Relaxed structures: Cu2ZnSnS4

In Cu2ZnSnS4, a fraction x of the Cu atoms was replaced by Ag. Every composition used one cell of 8 atoms with 2 of these sites, and the atoms and the lattice relaxed.

Cu2ZnSnS4 (I-42m), relaxed in r2SCAN (our DFT code):
{"group": "I-42m", "cell": {"a": 5.404, "c": 10.853}, "sites": [["Cu", "4d", 0, 0.5, 0.25], ["S", "8i", 0.2424, 0.2424, 0.8671], ["Sn", "2b", 0, 0, 0.5], ["Zn", "2a", 0, 0, 0]]}

Cu2ZnSnS4 (I-42m), relaxed in ωB97X (VASP):
{"group": "I-42m", "cell": {"a": 5.437, "c": 11.018}, "sites": [["Cu", "4d", 0, 0.5, 0.25], ["S", "8i", 0.247, 0.247, 0.8727], ["Sn", "2b", 0, 0, 0.5], ["Zn", "2a", 0, 0, 0]]}

Cu2ZnSnS4 (I-42m), relaxed in vdW-DF-cx (SIESTA):
{"group": "I-42m", "cell": {"a": 5.436, "c": 10.893}, "sites": [["Cu", "4d", 0, 0.5, 0.25], ["S", "8i", 0.2405, 0.2405, 0.865], ["Sn", "2b", 0, 0, 0.5], ["Zn", "2a", 0, 0, 0]]}

CuAgZnSnS4 (I-4), relaxed in r2SCAN (our DFT code):
{"group": "I-4", "cell": {"a": 5.504, "c": 11.255}, "sites": [["Ag", "2d", 0, 0.5, 0.75], ["Cu", "2c", 0, 0.5, 0.25], ["S", "8g", 0.2253, 0.7383, 0.1241], ["Sn", "2b", 0, 0, 0.5], ["Zn", "2a", 0, 0, 0]]}

CuAgZnSnS4 (I-4), relaxed in PBEsol (our DFT code):
{"group": "I-4", "cell": {"a": 5.475, "c": 11.089}, "sites": [["Ag", "2d", 0, 0.5, 0.75], ["Cu", "2c", 0, 0.5, 0.25], ["S", "8g", 0.2244, 0.741, 0.1267], ["Sn", "2b", 0, 0, 0.5], ["Zn", "2a", 0, 0, 0]]}

CuAgZnSnS4 (I-4), relaxed in HSE06 (VASP):
{"group": "I-4", "cell": {"a": 5.51, "c": 11.398}, "sites": [["Ag", "2d", 0, 0.5, 0.75], ["Cu", "2c", 0, 0.5, 0.25], ["S", "8g", 0.2302, 0.7373, 0.1221], ["Sn", "2b", 0, 0, 0.5], ["Zn", "2a", 0, 0, 0]]}

CuAgZnSnS4 (I-4), relaxed in ωB97X (VASP):
{"group": "I-4", "cell": {"a": 5.519, "c": 11.525}, "sites": [["Ag", "2d", 0, 0.5, 0.75], ["Cu", "2c", 0, 0.5, 0.25], ["S", "8g", 0.2318, 0.7362, 0.1191], ["Sn", "2b", 0, 0, 0.5], ["Zn", "2a", 0, 0, 0]]}

CuAgZnSnS4 (I-4), relaxed in vdW-DF-cx (SIESTA):
{"group": "I-4", "cell": {"a": 5.529, "c": 11.278}, "sites": [["Ag", "2d", 0, 0.5, 0.75], ["Cu", "2c", 0, 0.5, 0.25], ["S", "8g", 0.2246, 0.7417, 0.1268], ["Sn", "2b", 0, 0, 0.5], ["Zn", "2a", 0, 0, 0]]}

Ag2ZnSnS4 (I-42m), relaxed in r2SCAN (our DFT code):
{"group": "I-42m", "cell": {"a": 5.482, "c": 12.201}, "sites": [["Ag", "4d", 0, 0.5, 0.25], ["S", "8i", 0.2442, 0.2442, 0.8855], ["Sn", "2b", 0, 0, 0.5], ["Zn", "2a", 0, 0, 0]]}

Ag2ZnSnS4 (I-42m), relaxed in ωB97X (VASP):
{"group": "I-42m", "cell": {"a": 5.515, "c": 12.356}, "sites": [["Ag", "4d", 0, 0.5, 0.25], ["S", "8i", 0.2478, 0.2478, 0.889], ["Sn", "2b", 0, 0, 0.5], ["Zn", "2a", 0, 0, 0]]}

Ag2ZnSnS4 (I-42m), relaxed in vdW-DF-cx (SIESTA):
{"group": "I-42m", "cell": {"a": 5.499, "c": 12.191}, "sites": [["Ag", "4d", 0, 0.5, 0.25], ["S", "8i", 0.2423, 0.2423, 0.8823], ["Sn", "2b", 0, 0, 0.5], ["Zn", "2a", 0, 0, 0]]}
